CaYSe2 (P63/mmc)

This crystal was derived from CaYSe2 (R-3m) by relaxing it anew from a structure of space group P63/mmc.

Structure relaxed by PBEsol in the program VASP. Relaxed separately: the machine-learned potential SevenNet-l3i5, r2SCAN (VASP) and MS0 (VASP).

Computing times, on virtual CPUs of a shared Intel Xeon server
Method | k-points | One run
PBEsol (VASP) | 10×10×3 | 1.9 min on 1 CPU
r2SCAN (VASP) | 10×10×3 | 3.4 min on 2 CPUs
MS0 (VASP) | 10×10×3 | 2.7 min on 4 CPUs
HSE06 (VASP) | 10×10×4 | 35 min on 16 CPUs
SevenNet-l3i5 | n/a | under 1 s on 1 CPU
One run is the wall time to compute the 8-atom cell from scratch, at fixed geometry with those k-points, plus any analysis of its bands, orbitals and charges, which differs between methods. HSE06 (VASP) takes its exact exchange from every second k-point along each axis.

MS0 is the first meta-GGA “made simple”. The density of states is a broadened average over interpolated bands, and can be 20% or more from the value at the Fermi level itself.

The crystal is hexagonal (P63/mmc). Its primitive cell in fractional coordinates:
a, b, c = 4.016, 4.016, 13.838 Å; α, β, γ = 90°, 90°, 120°
Ca 0.3333 0.6667 0.25
Ca 0.6667 0.3333 0.75
Se 0.3333 0.6667 0.6203
Se 0.6667 0.3333 0.3797
Se 0.6667 0.3333 0.1203
Se 0.3333 0.6667 0.8797
Y 0 0 0
Y 0 0 0.5

At 0 K, PBEsol finds no imaginary vibration at the zone centre. In PBEsol another structure, of space group R-3m, lies 47 meV/atom lower.

Property | Method and value
Formation energy (eV/atom) | PBEsol gives −1.894, SevenNet-l3i5 gives −1.833, MS0 gives −1.939
Volume per atom (Å³) | PBEsol gives 24.16, SevenNet-l3i5 gives 25.45, r2SCAN gives 25.07, MS0 gives 25.29
Bulk modulus (GPa) | PBEsol gives 66, SevenNet-l3i5 gives 53, r2SCAN gives 64
Density of states at E_F (states/eV per atom) | PBEsol gives 0.38, r2SCAN gives 0.38, MS0 gives 0.38
Shear modulus (GPa) | PBEsol gives 37, SevenNet-l3i5 gives 24, r2SCAN gives 38
Debye temperature from elasticity (K) | PBEsol gives 315, SevenNet-l3i5 gives 257, r2SCAN gives 318
Highest phonon at Γ (cm⁻¹) | PBEsol gives 207, SevenNet-l3i5 gives 186

It has no band gap in PBEsol, and the states at the Fermi level are mainly Y d. It has none in HSE06 either.